Relaxed structures from a DFT study of Zr on Ge's site in Ge (Fd-3m)

They can include metastable forms and reference structures, such as a clean host or a free molecule. Learned potentials proposed many of the starting structures, and made any amorphous part.

A periodic cell (Ge127Zr, charge -1, atomic moments summing to 0.6 μB), relaxed in r2SCAN:
128
Lattice="11.353 -11.353 0 11.353 0 11.353 0 -11.353 11.353" pbc="T T T"
Ge 10.672 -9.33 2.007
Ge 2.03 -0.677 2.016
Ge 7.797 -6.394 2.137
Ge 4.959 -3.556 2.138
Ge 12.105 -13.475 3.543
Ge 9.229 -10.601 3.541
Ge 6.376 -7.803 3.569
Ge 3.548 -4.976 3.569
Ge 10.651 -12.053 4.934
Ge 7.786 -9.231 4.981
Ge 13.498 -9.211 5.001
Ge 4.953 -6.399 4.991
Ge 2.121 -3.567 4.981
Ge 7.808 -3.548 4.988
Ge 10.577 -6.318 5.064
Ge 5.04 -0.779 5.067
Ge 12.066 -16.346 6.418
Ge 9.235 -13.469 6.373
Ge 14.885 -13.513 6.426
Ge 6.358 -10.638 6.418
Ge 12.056 -10.65 6.386
Ge 3.53 -7.822 6.409
Ge 9.192 -7.821 6.425
Ge 6.379 -4.973 6.403
Ge 10.636 -14.903 7.799
Ge 7.8 -12.069 7.799
Ge 13.481 -12.056 7.817
Ge 10.649 -9.225 7.817
Ge 16.327 -9.221 7.811
Ge 7.793 -6.38 7.84
Ge 13.485 -6.379 7.812
Ge 4.973 -3.56 7.84
Ge 10.659 -3.521 7.84
Ge 7.832 -0.695 7.838
Ge 4.904 -9.254 7.855
Ge 2.099 -6.446 7.855
Ge 9.224 -16.329 9.227
Ge 14.883 -16.34 9.235
Ge 6.375 -13.48 9.229
Ge 12.055 -13.485 9.227
Ge 17.756 -13.478 9.244
Ge 9.219 -10.65 9.227
Ge 14.906 -10.64 9.236
Ge 6.364 -7.822 9.234
Ge 12.065 -7.799 9.236
Ge 9.227 -4.951 9.244
Ge 12.043 -19.26 9.269
Ge 3.44 -10.66 9.27
Ge 10.632 -17.773 10.632
Ge 7.796 -14.908 10.635
Ge 13.474 -14.905 10.646
Ge 4.928 -12.071 10.631
Ge 10.637 -12.067 10.645
Ge 7.799 -9.23 10.646
Ge 19.177 -9.23 10.62
Ge 16.331 -6.374 10.637
Ge 13.475 -3.528 10.623
Ge 16.33 -12.056 10.653
Ge 1.633 -9.713 10.703
Ge 13.483 -9.223 10.651
Ge 5 -6.353 10.656
Ge 10.649 -6.376 10.654
Ge 7.879 -3.474 10.679
Ge 10.967 -0.378 10.747
Ge 14.846 -19.202 11.883
Ge 20.735 -13.322 11.979
Ge 9.216 -19.171 12.088
Ge 6.388 -16.317 12.081
Ge 12.04 -16.331 12.052
Ge 17.782 -16.276 12.066
Ge 3.535 -13.489 12.09
Ge 9.212 -13.491 12.065
Ge 14.899 -13.482 12.064
Ge 6.369 -10.664 12.052
Ge 12.058 -10.647 12.071
Ge 17.759 -10.632 12.067
Ge 9.221 -7.807 12.065
Ge 14.909 -7.795 12.063
Ge 12.073 -4.947 12.067
Zr 13.338 -20.722 13.381
Ge 13.488 -17.689 13.477
Ge 10.641 -14.903 13.474
Ge 16.339 -14.884 13.479
Ge 7.8 -12.062 13.473
Ge 13.48 -12.067 13.484
Ge 19.209 -12.053 13.453
Ge 5.01 -9.218 13.481
Ge 10.638 -9.226 13.483
Ge 16.325 -9.22 13.477
Ge 7.821 -6.367 13.479
Ge 13.484 -6.38 13.477
Ge 10.653 -3.495 13.453
Ge 17.75 -19.141 14.895
Ge 9.21 -16.31 14.899
Ge 14.918 -16.306 14.894
Ge 20.604 -16.288 14.878
Ge 6.399 -13.498 14.9
Ge 12.055 -13.488 14.904
Ge 17.767 -13.453 14.88
Ge 9.217 -10.651 14.903
Ge 14.901 -10.637 14.899
Ge 12.065 -7.803 14.899
Ge 15.018 -22.1 14.973
Ge 11.961 -19.044 14.965
Ge 16.329 -17.729 16.309
Ge 13.484 -14.909 16.306
Ge 19.168 -14.888 16.298
Ge 10.643 -12.062 16.324
Ge 16.331 -12.056 16.305
Ge 7.796 -9.223 16.305
Ge 13.472 -9.232 16.32
Ge 10.647 -6.37 16.304
Ge 20.57 -19.149 17.706
Ge 17.75 -16.307 17.728
Ge 14.906 -13.487 17.709
Ge 17.772 -21.984 17.774
Ge 14.92 -19.139 17.75
Ge 12.075 -16.289 17.774
Ge 9.228 -13.479 17.76
Ge 12.057 -10.646 17.753
Ge 19.16 -17.736 19.137
Ge 16.321 -14.897 19.138
Ge 13.488 -12.103 19.133
Ge 10.601 -9.213 19.13
Ge 20.636 -22.024 20.609
Ge 17.751 -19.152 20.58
Ge 14.905 -16.306 20.58
Ge 12.031 -13.421 20.615

A periodic cell (Ge127Zr), relaxed in r2SCAN:
128
Lattice="11.353 -11.353 0 11.353 0 11.353 0 -11.353 11.353" pbc="T T T"
Ge 10.67 -9.329 2.027
Ge 2.022 -0.678 2.02
Ge 7.796 -6.397 2.125
Ge 4.954 -3.554 2.126
Ge 12.106 -13.472 3.557
Ge 9.227 -10.598 3.56
Ge 6.38 -7.803 3.556
Ge 3.546 -4.97 3.557
Ge 10.649 -12.056 4.951
Ge 7.784 -9.219 4.994
Ge 13.506 -9.202 5.022
Ge 4.96 -6.392 4.979
Ge 10.579 -6.312 5.041
Ge 2.13 -3.565 4.991
Ge 7.803 -3.549 4.979
Ge 5.038 -0.771 5.04
Ge 12.067 -16.339 6.422
Ge 9.236 -13.468 6.385
Ge 14.891 -13.499 6.415
Ge 6.363 -10.637 6.423
Ge 12.058 -10.646 6.391
Ge 3.538 -7.813 6.396
Ge 9.205 -7.811 6.417
Ge 6.378 -4.972 6.394
Ge 10.641 -14.9 7.815
Ge 7.806 -12.064 7.814
Ge 13.486 -12.054 7.82
Ge 10.652 -9.22 7.82
Ge 16.334 -9.218 7.817
Ge 7.796 -6.376 7.83
Ge 13.487 -6.373 7.816
Ge 4.974 -3.555 7.83
Ge 10.643 -3.537 7.812
Ge 7.813 -0.71 7.811
Ge 4.902 -9.245 7.853
Ge 2.106 -6.449 7.851
Ge 12.033 -19.268 9.248
Ge 9.232 -16.327 9.234
Ge 14.875 -16.326 9.221
Ge 6.379 -13.472 9.234
Ge 12.062 -13.479 9.229
Ge 17.754 -13.478 9.234
Ge 3.434 -10.672 9.247
Ge 9.224 -10.642 9.228
Ge 14.911 -10.636 9.231
Ge 6.377 -7.826 9.222
Ge 12.068 -7.794 9.231
Ge 9.226 -4.948 9.234
Ge 10.644 -17.779 10.639
Ge 7.803 -14.904 10.643
Ge 4.928 -12.06 10.637
Ge 10.647 -12.058 10.65
Ge 16.336 -12.054 10.649
Ge 13.489 -9.217 10.648
Ge 19.18 -9.233 10.623
Ge 10.651 -6.369 10.648
Ge 16.325 -6.38 10.639
Ge 5.038 -6.311 10.614
Ge 13.473 -3.523 10.622
Ge 10.942 -0.406 10.643
Ge 13.483 -14.897 10.654
Ge 1.659 -9.694 10.687
Ge 7.809 -9.222 10.653
Ge 7.905 -3.446 10.668
Ge 14.933 -19.13 11.949
Ge 20.761 -13.295 11.996
Ge 9.224 -19.174 12.081
Ge 6.384 -16.317 12.066
Ge 12.059 -16.337 12.051
Ge 17.806 -16.249 12.073
Ge 3.532 -13.479 12.079
Ge 9.222 -13.482 12.057
Ge 14.908 -13.471 12.06
Ge 6.368 -10.644 12.051
Ge 12.066 -10.636 12.063
Ge 17.76 -10.63 12.059
Ge 9.232 -7.795 12.059
Ge 14.908 -7.795 12.062
Ge 12.073 -4.942 12.058
Zr 13.344 -20.705 13.31
Ge 13.522 -17.681 13.513
Ge 10.651 -14.902 13.473
Ge 16.347 -14.868 13.483
Ge 7.803 -12.055 13.472
Ge 13.487 -12.058 13.482
Ge 19.219 -12.035 13.458
Ge 5.025 -9.185 13.514
Ge 10.647 -9.217 13.482
Ge 16.327 -9.222 13.477
Ge 7.835 -6.36 13.483
Ge 13.483 -6.377 13.476
Ge 10.668 -3.487 13.459
Ge 17.774 -19.12 14.92
Ge 9.203 -16.304 14.88
Ge 14.939 -16.284 14.918
Ge 20.609 -16.274 14.879
Ge 6.399 -13.5 14.88
Ge 12.062 -13.479 14.891
Ge 17.784 -13.446 14.879
Ge 9.225 -10.643 14.89
Ge 14.906 -10.635 14.897
Ge 12.069 -7.797 14.896
Ge 14.993 -22.072 14.981
Ge 11.987 -19.065 14.986
Ge 16.345 -17.714 16.332
Ge 13.488 -14.891 16.312
Ge 19.176 -14.882 16.31
Ge 10.644 -12.061 16.312
Ge 16.344 -12.05 16.305
Ge 7.815 -9.219 16.313
Ge 13.477 -9.227 16.319
Ge 10.654 -6.362 16.305
Ge 20.575 -19.133 17.704
Ge 17.763 -16.294 17.743
Ge 9.226 -13.477 17.735
Ge 14.926 -13.483 17.702
Ge 12.058 -10.645 17.735
Ge 17.765 -21.979 17.755
Ge 14.933 -19.126 17.76
Ge 12.078 -16.291 17.756
Ge 13.486 -12.11 19.11
Ge 10.595 -9.22 19.114
Ge 19.169 -17.733 19.152
Ge 16.326 -14.891 19.153
Ge 20.605 -22.023 20.567
Ge 17.756 -19.149 20.581
Ge 14.907 -16.302 20.58
Ge 12.035 -13.448 20.567

A periodic cell (Ge127Zr, charge -2), relaxed in r2SCAN:
128
Lattice="11.353 -11.353 0 11.353 0 11.353 0 -11.353 11.353" pbc="T T T"
Ge 10.715 -9.385 1.986
Ge 1.982 -0.652 1.993
Ge 7.81 -6.405 2.125
Ge 4.955 -3.548 2.125
Ge 12.102 -13.468 3.531
Ge 9.239 -10.605 3.528
Ge 6.386 -7.803 3.558
Ge 3.549 -4.966 3.556
Ge 10.645 -12.065 4.94
Ge 7.8 -9.236 4.976
Ge 13.498 -9.218 4.99
Ge 4.962 -6.393 4.98
Ge 10.589 -6.318 5.044
Ge 2.12 -3.557 4.978
Ge 7.808 -3.546 4.981
Ge 5.034 -0.758 5.044
Ge 12.072 -16.338 6.408
Ge 9.233 -13.473 6.381
Ge 14.889 -13.499 6.405
Ge 6.371 -10.635 6.409
Ge 12.058 -10.647 6.372
Ge 3.544 -7.81 6.404
Ge 9.202 -7.816 6.409
Ge 6.382 -4.969 6.394
Ge 10.641 -14.908 7.808
Ge 7.805 -12.069 7.81
Ge 13.482 -12.057 7.811
Ge 4.92 -9.254 7.849
Ge 10.653 -9.229 7.81
Ge 16.333 -9.217 7.814
Ge 7.8 -6.384 7.831
Ge 13.494 -6.38 7.812
Ge 4.971 -3.551 7.828
Ge 10.652 -3.522 7.841
Ge 7.838 -0.699 7.842
Ge 2.105 -6.438 7.851
Ge 9.234 -16.332 9.236
Ge 14.884 -16.328 9.22
Ge 6.376 -13.473 9.237
Ge 12.06 -13.481 9.223
Ge 17.758 -13.482 9.235
Ge 9.226 -10.643 9.224
Ge 14.909 -10.64 9.226
Ge 6.374 -7.823 9.224
Ge 12.067 -7.8 9.226
Ge 9.221 -4.95 9.24
Ge 12.069 -19.264 9.27
Ge 3.441 -10.632 9.272
Ge 10.648 -17.783 10.638
Ge 7.803 -14.909 10.641
Ge 13.481 -14.902 10.65
Ge 4.926 -12.061 10.635
Ge 10.647 -12.065 10.65
Ge 7.809 -9.228 10.65
Ge 13.492 -9.22 10.649
Ge 19.189 -9.23 10.627
Ge 16.332 -6.378 10.643
Ge 5.012 -6.341 10.631
Ge 13.48 -3.519 10.628
Ge 16.337 -12.057 10.651
Ge 1.613 -9.738 10.704
Ge 10.655 -6.374 10.651
Ge 7.877 -3.477 10.685
Ge 10.975 -0.384 10.75
Ge 14.903 -19.166 11.916
Ge 20.726 -13.326 11.989
Ge 6.377 -10.656 12.046
Ge 9.244 -19.191 12.091
Ge 6.391 -16.317 12.075
Ge 12.051 -16.332 12.05
Ge 17.78 -16.279 12.07
Ge 3.522 -13.464 12.092
Ge 9.219 -13.485 12.055
Ge 14.906 -13.475 12.059
Ge 12.065 -10.638 12.065
Ge 17.764 -10.633 12.061
Ge 9.231 -7.8 12.06
Ge 14.91 -7.794 12.065
Ge 12.071 -4.938 12.061
Zr 13.391 -20.666 13.342
Ge 13.502 -17.675 13.509
Ge 10.65 -14.9 13.473
Ge 16.339 -14.882 13.487
Ge 7.804 -12.063 13.474
Ge 13.491 -12.059 13.487
Ge 19.206 -12.059 13.465
Ge 5.048 -9.215 13.508
Ge 10.646 -9.222 13.49
Ge 16.331 -9.225 13.481
Ge 7.827 -6.37 13.487
Ge 13.482 -6.377 13.48
Ge 10.651 -3.498 13.464
Ge 15.008 -22.094 14.94
Ge 17.767 -19.136 14.912
Ge 9.208 -16.305 14.884
Ge 14.921 -16.293 14.913
Ge 20.603 -16.285 14.877
Ge 6.395 -13.494 14.889
Ge 12.06 -13.478 14.897
Ge 17.77 -13.456 14.88
Ge 9.222 -10.649 14.898
Ge 14.909 -10.636 14.905
Ge 12.068 -7.797 14.903
Ge 11.966 -19.056 14.956
Ge 16.337 -17.725 16.324
Ge 13.489 -14.892 16.321
Ge 19.17 -14.892 16.31
Ge 10.649 -12.06 16.326
Ge 16.34 -12.064 16.317
Ge 7.816 -9.217 16.321
Ge 13.481 -9.226 16.33
Ge 10.646 -6.367 16.313
Ge 14.918 -19.146 17.74
Ge 20.58 -19.145 17.717
Ge 17.754 -16.305 17.74
Ge 9.228 -13.477 17.748
Ge 14.909 -13.477 17.722
Ge 17.777 -21.984 17.769
Ge 12.074 -16.285 17.769
Ge 12.061 -10.642 17.752
Ge 13.496 -12.092 19.145
Ge 10.615 -9.209 19.142
Ge 19.168 -17.737 19.154
Ge 16.327 -14.894 19.155
Ge 20.648 -22.028 20.607
Ge 17.754 -19.153 20.583
Ge 14.905 -16.304 20.581
Ge 12.029 -13.414 20.607

A periodic cell (Ge127Zr, charge -1, atomic moments summing to 0.6 μB), relaxed in r2SCAN:
128
Lattice="11.353 -11.353 0 11.353 0 11.353 0 -11.353 11.353" pbc="T T T"
Ge 10.688 -9.354 2.012
Ge 1.99 -0.672 2
Ge 7.798 -6.404 2.127
Ge 4.951 -3.553 2.127
Ge 12.098 -13.475 3.542
Ge 9.227 -10.604 3.543
Ge 6.378 -7.807 3.558
Ge 3.544 -4.971 3.558
Ge 10.64 -12.065 4.945
Ge 7.787 -9.231 4.986
Ge 13.495 -9.212 5.007
Ge 4.955 -6.397 4.981
Ge 2.12 -3.564 4.984
Ge 7.8 -3.551 4.981
Ge 5.027 -0.766 5.045
Ge 10.576 -6.317 5.051
Ge 12.065 -16.342 6.417
Ge 9.228 -13.477 6.383
Ge 14.884 -13.503 6.413
Ge 12.053 -10.651 6.38
Ge 6.361 -10.638 6.417
Ge 3.536 -7.816 6.403
Ge 9.197 -7.819 6.417
Ge 6.375 -4.976 6.395
Ge 10.635 -14.908 7.813
Ge 7.799 -12.071 7.812
Ge 13.479 -12.057 7.817
Ge 10.65 -9.228 7.817
Ge 16.33 -9.222 7.815
Ge 7.793 -6.384 7.833
Ge 13.484 -6.381 7.814
Ge 4.968 -3.557 7.829
Ge 10.642 -3.535 7.83
Ge 7.819 -0.711 7.829
Ge 4.905 -9.254 7.855
Ge 2.099 -6.447 7.853
Ge 9.229 -16.334 9.238
Ge 14.877 -16.331 9.221
Ge 6.372 -13.476 9.237
Ge 12.055 -13.483 9.227
Ge 17.75 -13.485 9.239
Ge 9.22 -10.647 9.225
Ge 14.906 -10.64 9.231
Ge 6.369 -7.826 9.226
Ge 12.063 -7.8 9.231
Ge 9.217 -4.953 9.241
Ge 12.047 -19.269 9.261
Ge 3.434 -10.656 9.263
Ge 10.641 -17.786 10.641
Ge 7.798 -14.91 10.643
Ge 4.923 -12.065 10.639
Ge 7.803 -9.229 10.649
Ge 19.181 -9.237 10.626
Ge 16.325 -6.381 10.639
Ge 5.018 -6.33 10.628
Ge 13.472 -3.525 10.624
Ge 13.477 -14.904 10.65
Ge 10.639 -12.065 10.652
Ge 16.329 -12.06 10.651
Ge 1.645 -9.706 10.705
Ge 13.485 -9.222 10.652
Ge 10.648 -6.376 10.651
Ge 7.885 -3.467 10.681
Ge 10.954 -0.404 10.712
Ge 14.911 -19.157 11.931
Ge 20.736 -13.319 11.996
Ge 6.37 -10.653 12.049
Ge 9.227 -19.186 12.088
Ge 6.383 -16.322 12.072
Ge 12.051 -16.337 12.053
Ge 17.787 -16.269 12.075
Ge 3.521 -13.477 12.087
Ge 9.215 -13.489 12.06
Ge 14.9 -13.477 12.061
Ge 12.06 -10.642 12.067
Ge 17.757 -10.636 12.06
Ge 9.226 -7.802 12.06
Ge 14.907 -7.796 12.063
Ge 12.067 -4.944 12.06
Zr 13.361 -20.688 13.341
Ge 13.501 -17.689 13.512
Ge 10.644 -14.907 13.475
Ge 16.337 -14.879 13.487
Ge 7.798 -12.063 13.475
Ge 13.484 -12.062 13.489
Ge 19.206 -12.052 13.463
Ge 5.029 -9.208 13.508
Ge 10.642 -9.222 13.488
Ge 16.325 -9.227 13.479
Ge 7.825 -6.37 13.486
Ge 13.478 -6.38 13.479
Ge 10.654 -3.5 13.464
Ge 17.764 -19.136 14.914
Ge 9.2 -16.309 14.886
Ge 14.923 -16.296 14.913
Ge 20.6 -16.287 14.88
Ge 6.391 -13.499 14.889
Ge 12.056 -13.484 14.896
Ge 17.771 -13.454 14.881
Ge 9.22 -10.649 14.896
Ge 14.903 -10.637 14.903
Ge 12.064 -7.799 14.902
Ge 14.989 -22.096 14.956
Ge 11.963 -19.063 14.979
Ge 16.335 -17.726 16.326
Ge 13.485 -14.896 16.316
Ge 19.166 -14.894 16.31
Ge 10.642 -12.064 16.322
Ge 16.335 -12.061 16.313
Ge 7.811 -9.222 16.317
Ge 13.473 -9.23 16.326
Ge 10.645 -6.37 16.314
Ge 20.574 -19.147 17.716
Ge 17.751 -16.307 17.742
Ge 9.223 -13.482 17.744
Ge 14.91 -13.483 17.716
Ge 12.055 -10.648 17.746
Ge 17.768 -21.987 17.763
Ge 14.92 -19.14 17.751
Ge 12.072 -16.289 17.764
Ge 13.483 -12.105 19.134
Ge 10.6 -9.225 19.136
Ge 19.164 -17.739 19.155
Ge 16.322 -14.896 19.154
Ge 20.623 -22.039 20.595
Ge 17.751 -19.156 20.583
Ge 14.901 -16.307 20.579
Ge 12.022 -13.436 20.592

A periodic cell (Ge127Zr), relaxed in r2SCAN:
128
Lattice="11.353 -11.353 0 11.353 0 11.353 0 -11.353 11.353" pbc="T T T"
Zr 11.475 -11.233 1.341
Ge 7.767 -6.362 2.147
Ge 4.992 -3.589 2.148
Ge 10.628 -8.951 2.151
Ge 2.402 -0.732 2.153
Ge 12.129 -13.47 3.526
Ge 9.241 -10.575 3.526
Ge 6.362 -7.807 3.556
Ge 3.547 -4.994 3.558
Ge 10.665 -12.042 4.931
Ge 7.776 -9.218 4.986
Ge 13.484 -9.226 4.97
Ge 4.942 -6.414 5
Ge 10.631 -6.354 5.012
Ge 2.135 -3.581 4.987
Ge 7.796 -3.557 4.973
Ge 4.999 -0.725 5.011
Ge 12.057 -16.357 6.42
Ge 9.237 -13.471 6.356
Ge 14.899 -13.495 6.402
Ge 6.353 -10.649 6.418
Ge 12.067 -10.642 6.39
Ge 3.521 -7.834 6.427
Ge 9.214 -7.807 6.402
Ge 6.374 -4.981 6.396
Ge 10.645 -14.891 7.789
Ge 7.816 -12.063 7.789
Ge 13.482 -12.066 7.804
Ge 10.643 -9.226 7.804
Ge 16.325 -9.216 7.798
Ge 7.77 -6.411 7.821
Ge 13.491 -6.383 7.799
Ge 4.943 -3.585 7.821
Ge 10.629 -3.582 7.78
Ge 7.773 -0.726 7.779
Ge 4.891 -9.273 7.872
Ge 2.082 -6.466 7.872
Ge 14.876 -16.367 9.241
Ge 9.227 -16.309 9.211
Ge 6.398 -13.481 9.211
Ge 12.062 -13.485 9.227
Ge 17.719 -13.493 9.217
Ge 9.222 -10.646 9.226
Ge 14.903 -10.638 9.217
Ge 6.34 -7.829 9.242
Ge 12.069 -7.805 9.217
Ge 9.215 -4.99 9.218
Ge 12.062 -19.285 9.353
Ge 3.422 -10.643 9.351
Ge 10.647 -0.709 10.405
Ge 10.643 -17.733 10.624
Ge 7.805 -14.903 10.636
Ge 13.479 -14.911 10.64
Ge 4.973 -12.064 10.623
Ge 10.64 -12.067 10.638
Ge 16.315 -12.062 10.633
Ge 7.796 -9.229 10.639
Ge 13.484 -9.224 10.634
Ge 19.157 -9.228 10.635
Ge 10.644 -6.396 10.635
Ge 16.327 -6.382 10.635
Ge 7.776 -3.579 10.624
Ge 13.48 -3.553 10.635
Ge 4.893 -6.46 10.681
Ge 1.794 -9.559 10.954
Ge 14.771 -19.288 12.041
Ge 9.153 -19.073 12.039
Ge 3.634 -13.556 12.04
Ge 20.589 -13.473 11.976
Ge 17.704 -16.357 12.061
Ge 6.387 -16.32 12.063
Ge 12.059 -16.328 12.067
Ge 9.22 -13.488 12.064
Ge 14.899 -13.484 12.057
Ge 6.378 -10.648 12.067
Ge 12.063 -10.646 12.058
Ge 17.738 -10.642 12.054
Ge 9.222 -7.812 12.06
Ge 14.904 -7.803 12.054
Ge 12.065 -4.973 12.054
Ge 19.191 -12.048 13.448
Ge 10.658 -3.52 13.447
Ge 13.502 -17.739 13.471
Ge 10.641 -14.906 13.476
Ge 16.33 -14.893 13.471
Ge 7.801 -12.066 13.475
Ge 13.48 -12.067 13.474
Ge 4.968 -9.206 13.47
Ge 10.641 -9.231 13.475
Ge 16.315 -9.227 13.47
Ge 7.813 -6.381 13.473
Ge 13.48 -6.393 13.472
Ge 17.749 -19.153 14.896
Ge 9.221 -16.316 14.91
Ge 14.909 -16.31 14.893
Ge 20.589 -16.299 14.883
Ge 6.391 -13.486 14.908
Ge 12.057 -13.485 14.899
Ge 17.762 -13.469 14.882
Ge 9.222 -10.652 14.901
Ge 14.898 -10.645 14.896
Ge 12.061 -7.811 14.897
Ge 14.996 -21.976 14.975
Ge 12.087 -19.065 14.978
Ge 16.329 -17.731 16.306
Ge 13.482 -14.899 16.312
Ge 19.166 -14.893 16.301
Ge 10.644 -12.064 16.319
Ge 16.331 -12.06 16.302
Ge 7.807 -9.226 16.313
Ge 13.476 -9.232 16.318
Ge 10.645 -6.378 16.301
Ge 17.743 -21.993 17.744
Ge 14.909 -19.152 17.731
Ge 20.58 -19.15 17.724
Ge 12.07 -16.316 17.745
Ge 17.747 -16.313 17.727
Ge 9.22 -13.488 17.736
Ge 14.912 -13.479 17.724
Ge 12.058 -10.649 17.747
Ge 19.164 -17.731 19.143
Ge 16.329 -14.897 19.143
Ge 13.501 -12.063 19.148
Ge 10.644 -9.207 19.148
Ge 20.517 -21.983 20.492
Ge 12.08 -13.543 20.493
Ge 17.747 -19.152 20.571
Ge 14.91 -16.315 20.572

A periodic cell (Ge127Zr, charge -1, atomic moments summing to 0.6 μB), relaxed in r2SCAN:
128
Lattice="11.353 -11.353 0 11.353 0 11.353 0 -11.353 11.353" pbc="T T T"
Zr 10.814 -11.891 2.009
Ge 10.746 -9.241 2.015
Ge 2.117 -0.604 2.004
Ge 7.81 -6.38 2.135
Ge 4.974 -3.545 2.135
Ge 6.373 -7.792 3.549
Ge 3.56 -4.98 3.549
Ge 12.169 -13.587 3.605
Ge 9.117 -10.535 3.614
Ge 13.476 -9.233 4.929
Ge 10.63 -12.073 4.992
Ge 4.958 -6.395 4.992
Ge 10.649 -6.37 4.974
Ge 7.812 -3.542 4.981
Ge 4.983 -0.704 4.973
Ge 7.731 -9.161 5.067
Ge 2.189 -3.618 5.064
Ge 12.05 -16.356 6.425
Ge 9.21 -13.498 6.393
Ge 14.93 -13.468 6.42
Ge 6.35 -10.658 6.425
Ge 12.07 -10.637 6.381
Ge 3.538 -7.816 6.414
Ge 9.239 -7.776 6.421
Ge 6.389 -4.965 6.399
Ge 10.641 -14.908 7.81
Ge 7.8 -12.067 7.81
Ge 13.477 -12.061 7.813
Ge 4.93 -9.249 7.847
Ge 10.645 -9.231 7.812
Ge 16.326 -9.218 7.795
Ge 2.106 -6.425 7.848
Ge 7.794 -6.38 7.837
Ge 13.49 -6.385 7.795
Ge 4.974 -3.559 7.835
Ge 10.662 -3.508 7.835
Ge 7.848 -0.692 7.835
Ge 9.221 -16.333 9.227
Ge 14.895 -16.341 9.243
Ge 6.377 -13.488 9.227
Ge 12.061 -13.487 9.233
Ge 17.753 -13.47 9.231
Ge 9.22 -10.647 9.233
Ge 14.907 -10.637 9.224
Ge 6.365 -7.812 9.243
Ge 12.071 -7.803 9.223
Ge 9.237 -4.954 9.232
Ge 12.1 -19.238 9.287
Ge 3.471 -10.61 9.283
Ge 10.651 -17.759 10.621
Ge 7.795 -14.914 10.637
Ge 4.949 -12.058 10.619
Ge 10.643 -12.064 10.648
Ge 16.325 -12.056 10.644
Ge 13.488 -9.22 10.642
Ge 19.193 -9.215 10.631
Ge 10.651 -6.385 10.643
Ge 16.328 -6.381 10.632
Ge 7.772 -3.581 10.649
Ge 13.493 -3.52 10.63
Ge 13.476 -14.912 10.65
Ge 7.795 -9.232 10.65
Ge 4.899 -6.455 10.681
Ge 1.788 -9.573 10.816
Ge 20.627 -13.442 11.89
Ge 14.754 -19.305 11.978
Ge 12.086 -4.961 12.049
Ge 9.234 -19.149 12.087
Ge 17.701 -16.359 12.065
Ge 6.381 -16.327 12.077
Ge 12.053 -16.34 12.067
Ge 3.559 -13.476 12.084
Ge 9.216 -13.492 12.061
Ge 14.902 -13.482 12.061
Ge 6.366 -10.655 12.066
Ge 12.068 -10.641 12.067
Ge 17.752 -10.623 12.05
Ge 9.225 -7.806 12.061
Ge 14.911 -7.798 12.063
Ge 13.483 -17.783 13.452
Ge 10.642 -14.906 13.474
Ge 16.309 -14.916 13.476
Ge 7.801 -12.066 13.474
Ge 13.488 -12.062 13.481
Ge 19.12 -12.059 13.478
Ge 4.926 -9.223 13.451
Ge 10.647 -9.221 13.48
Ge 16.324 -9.224 13.474
Ge 7.792 -6.399 13.477
Ge 13.485 -6.386 13.474
Ge 10.647 -3.594 13.473
Ge 14.903 -22.031 14.889
Ge 12.029 -19.157 14.892
Ge 17.718 -19.181 14.88
Ge 9.223 -16.312 14.914
Ge 14.88 -16.344 14.879
Ge 20.564 -16.329 14.892
Ge 6.394 -13.484 14.914
Ge 12.059 -13.485 14.899
Ge 17.732 -13.496 14.892
Ge 9.224 -10.65 14.897
Ge 14.906 -10.638 14.903
Ge 12.069 -7.802 14.904
Ge 16.314 -17.747 16.297
Ge 13.481 -14.913 16.305
Ge 19.153 -14.907 16.308
Ge 10.651 -12.057 16.318
Ge 16.329 -12.064 16.306
Ge 7.798 -9.228 16.304
Ge 13.479 -9.229 16.326
Ge 10.643 -6.378 16.306
Ge 14.892 -19.17 17.722
Ge 20.575 -19.156 17.713
Ge 17.731 -16.33 17.727
Ge 14.905 -13.486 17.712
Ge 17.76 -22.002 17.759
Ge 12.059 -16.303 17.76
Ge 9.235 -13.473 17.75
Ge 12.063 -10.645 17.756
Ge 19.159 -17.74 19.137
Ge 16.321 -14.902 19.136
Ge 13.521 -12.068 19.141
Ge 10.642 -9.186 19.141
Ge 20.651 -21.987 20.598
Ge 17.75 -19.16 20.577
Ge 14.902 -16.313 20.576
Ge 12.074 -13.414 20.598
Ge 11.039 -11.671 22.017

A periodic cell (Ge53Zr, charge -1, atomic moments summing to 0.6 μB), relaxed in r2SCAN:
54
Lattice="8.5147 -8.5147 0 8.5147 0 8.5147 0 -8.5147 8.5147" pbc="T T T"
Ge 7.938 -6.526 2.03
Ge 4.932 -3.529 2.016
Ge 2.991 -1.551 2.99
Ge 9.07 -10.548 3.479
Ge 6.331 -7.703 3.51
Ge 3.49 -4.89 3.514
Ge 4.886 -6.333 4.919
Ge 7.742 -3.462 4.909
Ge 7.707 -9.13 4.954
Ge 10.536 -6.263 4.974
Ge 2.033 -3.519 4.971
Ge 4.933 -0.584 4.97
Ge 6.328 -4.908 6.332
Ge 9.216 -13.516 6.44
Ge 6.367 -10.64 6.375
Ge 12.01 -10.578 6.357
Ge 9.176 -7.759 6.385
Ge 3.496 -7.733 6.365
Ge 4.945 -9.168 7.732
Ge 10.554 -3.55 7.712
Ge 7.776 -12.078 7.805
Ge 10.598 -9.186 7.798
Ge 13.483 -6.368 7.802
Ge 7.731 -6.341 7.773
Ge 4.915 -3.492 7.761
Ge 1.99 -6.539 7.919
Ge 7.988 -0.555 7.938
Ge 11.996 -13.455 9.132
Ge 3.426 -10.583 9.071
Ge 14.889 -10.572 9.123
Ge 9.178 -10.618 9.215
Ge 6.337 -7.778 9.217
Ge 12.032 -7.772 9.218
Ge 9.181 -4.949 9.206
Ge 6.433 -13.55 9.254
Zr 9.848 -16.906 9.875
Ge 10.6 -12.054 10.614
Ge 7.758 -9.199 10.63
Ge 13.474 -9.197 10.608
Ge 10.606 -6.359 10.63
Ge 4.916 -6.32 10.592
Ge 7.718 -3.528 10.581
Ge 11.928 -16.154 12.039
Ge 9.104 -13.435 12.026
Ge 6.283 -10.587 12.031
Ge 12.023 -10.607 12.018
Ge 14.87 -13.465 12.076
Ge 9.188 -7.784 12.06
Ge 13.434 -12.029 13.452
Ge 10.611 -9.211 13.471
Ge 7.775 -6.376 13.494
Ge 12.044 -13.467 14.898
Ge 9.125 -10.595 14.888
Ge 14.94 -16.324 14.986
